Crystal record: Ba2SbVN4 (P4mm)

The starting structure is that of BaZrN2 (P4/nmm), with Zr replaced by equal parts of Sb and V in one ordered arrangement.

How was it computed?
VASP relaxed the cell in r2SCAN, with PBE PAW potentials (N, V_sv, Sb, Ba_sv_GW), a 520 eV cutoff, Gaussian smearing of 0.1 eV. A copy was also relaxed with PBEsol (Quantum ESPRESSO) and the machine-learned potential PET-MAD-S 1.6.

Computing times, on virtual CPUs of a shared Intel Xeon server
Method | k-points | One run
r2SCAN (VASP) | 10×10×5 | not given
r2SCAN (GPAW) | 10×10×5 | 4.6 min on 8 CPUs
PBEsol (Quantum ESPRESSO) | 10×10×5 | not given
MS2 (GPAW) | 10×10×5 | 5 min on 8 CPUs
PET-MAD-S 1.6 | n/a | under 1 s on 1 CPU
One run is the wall time to compute the 8-atom cell from scratch, at fixed geometry with those k-points, plus any analysis of its bands, orbitals and charges, which differs between methods.

The density of states is a broadened average over interpolated bands, and can be 20% or more from the value at the Fermi level itself.

Where are the atoms?
The crystal is tetragonal (P4mm). Its primitive cell in POSCAR format:
Ba2SbVN4
1.0
4.0992 0 0
0 4.0992 0
0 0 8.0977
N V Sb Ba
4 1 1 2
Direct
0 0 0.8382
0.5 0.5 0.1912
0 0.5 0.4785
0.5 0 0.4785
0.5 0.5 0.4026
0 0 0.5861
0 0 0.1813
0.5 0.5 0.8434

What is known of its stability?
At 0 K, PET-MAD-S 1.6 finds no imaginary vibration in a supercell of 32 atoms.

What does the calculation predict?
Method | Formation energy (eV/atom) | Volume per atom (Å³) | Bulk modulus (GPa) | Density of states at E_F (states/eV per atom)
r2SCAN | −0.639 | 17.01 | n/a | 0.25
PBEsol | −0.572 | 16.76 | n/a | 0.26
PET-MAD-S 1.6 | −0.670 | 16.76 | 104 | n/a

It has no band gap in r2SCAN, and the states at the Fermi level are mainly V d. In GPAW, r2SCAN gives a formation energy of −0.565 eV/atom.